Tetragonal Ba2BiPtO6 from first principles

This crystal was modelled from Ba2ScPtO6 (Fm-3m) by rearranging the Sc and Pt atoms into a pattern of space group P4/mmm, then replacing Sc by Bi.

Method
The geometry is from r2SCAN (our DFT code, 500 eV cutoff) under symmetry constraints. Values from the hybrid HSE06 (our DFT code), PBEsol (our DFT code) and the machine-learned potential MACE-MPA-0 follow a separate relaxation.

Computing times, on virtual CPUs of a shared AMD EPYC server
Method | k-points | One run
r2SCAN (our DFT code) | 6×6×8 | 63 s on 1 CPU
r2SCAN (VASP) | 6×6×8 | not given
PBEsol (our DFT code) | 6×6×8 | 37 s on 1 CPU
MS-PBEl (VASP) | 6×6×8 | not given
r2SCAN+rVV10 (our DFT code) | 6×6×8 | 37 s on 1 CPU
HSE06 (our DFT code) | 6×6×8 | 55 s on 6 CPUs
HSE12s (our DFT code) | 6×6×8 | 61 s on 6 CPUs
MACE-MPA-0 | n/a | under 1 s on 1 CPU
One run is the wall time to compute the 10-atom cell from scratch, at fixed geometry with those k-points, plus any analysis of its bands, orbitals and charges, which differs between methods.

A machine-learned potential finds that this structure, once disturbed, distorts and gains at least 17 meV per atom. HSE06 tends to make a metal's bands too wide and its moments too large, so a GGA is often nearer to measurement. The density of states is a broadened average over interpolated bands, and can be 20% or more from the value at the Fermi level itself.

Structure
Tetragonal, P4/mmm (No. 123), with a = 5.941 Å, c = 4.209 Å
O 4j (0.258, 0.258, 0), 1b (0, 0, 1/2), 1d (1/2, 1/2, 1/2)
Bi 1a (0, 0, 0)
Pt 1c (1/2, 1/2, 0)
Ba 2e (0, 1/2, 1/2)

Stability
At 0 K, PBEsol finds it unstable, with imaginary vibration at the zone centre (down to 181i cm⁻¹).

Properties
Property | r2SCAN | HSE06 | PBEsol | MACE-MPA-0
Formation energy (eV/atom) | −1.772 | −1.570 | −1.667 | −1.730
Volume per atom (Å³) | 14.85 | 14.61 | 14.74 | 15.59
Bulk modulus (GPa) | 133 | 147 | 122 | 114
Density of states at E_F (states/eV per atom) | 0.32 | 0.06 | 0.47 | n/a
Shear modulus (GPa) | 78 | 85 | 70 | 63
Debye temperature from elasticity (K) | 403 | 420 | 383 | 366
Highest phonon at Γ (cm⁻¹) | n/a | 644 | n/a | 552

It has no band gap in r2SCAN, and the states at the Fermi level are mainly O p and Pt d. It has none in HSE06 or HSE12s either.